Crystal record: AuAlS2 (C2/m)

AuAlS2 was built from AuInS2 (C2/m; itself made from MnS by substitution) by replacing In by Al.

Method
PBE: plane-wave DFT (VASP), gave the structure
MACE-MPA-0: machine-learned potential, relaxed for itself

Computing times, on virtual CPUs of a shared server
Method | k-points | One run
PBE (VASP) | 12×12×6 | 2 min on 1 CPU
MACE-MPA-0 | n/a | under 1 s on 1 CPU
One run is the wall time to compute the 4-atom cell from scratch, at fixed geometry with those k-points, plus any analysis of its bands, orbitals and charges, which differs between methods.

A machine-learned potential finds that this structure, once disturbed, distorts and gains at least 279 meV per atom. The density of states is a broadened average over interpolated bands, and can be 20% or more from the value at the Fermi level itself. The formation energy's elemental references include the S8 molecule.

Structure
The crystal is monoclinic, C2/m (No. 12), with a = 6.163 Å, b = 3.526 Å, c = 7.105 Å, β = 110.8°. Its sites are S 4i (0.404, 0, 0.203); Al 2a (0, 0, 0); Au 2c (0, 0, 1/2).

Properties
Property | Method and value
Formation energy (eV/atom) | PBE gives −0.435, MACE-MPA-0 gives −0.475
Volume per atom (Å³) | PBE gives 18.04, MACE-MPA-0 gives 18.23
Density of states at E_F (states/eV per atom) | PBE gives 0.14

It has no band gap in PBE, and the states at the Fermi level are mainly Au d, S p and Au s.

Stability
At 0 K, MACE-MPA-0 finds it unstable against strain.